Relaxed structures: Cs2SnBr2I4

A uniaxial stress strained Cs2SnBr2I4 along [001]. Positive strain is tensile. Indices refer to the conventional cell of the ordered crystal (Imm2). On the cubic axes of the simpler crystal in which Br and I aren't told apart, [001] is of the type <110>. The atoms and the rest of the lattice relaxed, so that the only stress is the imposed one.

Cs2SnBr2I4 (Imm2), -1.6% uniaxial strain along [001], relaxed in PBE (VASP):
{"group": "Imm2", "cell": {"a": 8.423, "b": 11.895, "c": 8.209}, "sites": [["Br", "4c", 0.2238, 0, 0.2357], ["Cs", "4d", 0, 0.2493, 0.5009], ["I", "4c", 0.2449, 0, 0.7563], ["I", "4d", 0, 0.2439, 0.0042], ["Sn", "2a", 0, 0, 0.0057]]}

Cs2SnBr2I4 (Imm2), -0.8% uniaxial strain along [001], relaxed in PBE (VASP):
{"group": "Imm2", "cell": {"a": 8.42, "b": 11.849, "c": 8.276}, "sites": [["Br", "4c", 0.224, 0, 0.2341], ["Cs", "4d", 0, 0.2489, 0.5007], ["I", "4c", 0.2448, 0, 0.7579], ["I", "4d", 0, 0.2447, 0.0043], ["Sn", "2a", 0, 0, 0.0058]]}

Cs2SnBr2I4 (Imm2), +0.8% uniaxial strain along [001], relaxed in PBE (VASP):
{"group": "Imm2", "cell": {"a": 8.412, "b": 11.754, "c": 8.409}, "sites": [["Br", "4c", 0.2244, 0, 0.7692], ["Cs", "4d", 0, 0.2484, 0.4994], ["I", "4c", 0.2448, 0, 0.2389], ["I", "4d", 0, 0.2464, 0.9955], ["Sn", "2a", 0, 0, 0.9941]]}

Cs2SnBr2I4 (Imm2), +1.6% uniaxial strain along [001], relaxed in PBE (VASP):
{"group": "Imm2", "cell": {"a": 8.408, "b": 11.706, "c": 8.476}, "sites": [["Br", "4c", 0.2246, 0, 0.7709], ["Cs", "4d", 0, 0.2483, 0.4993], ["I", "4c", 0.2447, 0, 0.2373], ["I", "4d", 0, 0.2472, 0.9954], ["Sn", "2a", 0, 0, 0.9941]]}

Cs2SnBr2I4 (Imm2), +1.6% uniaxial strain along [001], other dimensions held, relaxed in PBE (VASP):
{"group": "Imm2", "cell": {"a": 8.416, "b": 11.801, "c": 8.476}, "sites": [["Br", "4c", 0.2243, 0, 0.771], ["Cs", "4d", 0, 0.2483, 0.4995], ["I", "4c", 0.2446, 0, 0.2373], ["I", "4d", 0, 0.2455, 0.9952], ["Sn", "2a", 0, 0, 0.9941]]}
